Relaxed structures: InGa5PSb5

In InGa5PSb5, every P atom was replaced by N or As. Each began in the structure of InGa5PSb5, and the atoms and the lattice relaxed within its symmetry.

InGa5AsSb5 (Pmm2), relaxed in PBEsol (Quantum ESPRESSO):
{"group": "Pmm2", "cell": {"a": 4.312, "b": 4.313, "c": 18.338}, "sites": [["As", "1b", 0, 0.5, 0.911], ["Ga", "1a", 0, 0, 0.3389], ["Ga", "1a", 0, 0, 0.6724], ["Ga", "1a", 0, 0, 0.9834], ["Ga", "1d", 0.5, 0.5, 0.5057], ["Ga", "1d", 0.5, 0.5, 0.8387], ["In", "1d", 0.5, 0.5, 0.1609], ["Sb", "1b", 0, 0.5, 0.2562], ["Sb", "1b", 0, 0.5, 0.589], ["Sb", "1c", 0.5, 0, 0.066], ["Sb", "1c", 0.5, 0, 0.4224], ["Sb", "1c", 0.5, 0, 0.7555]]}
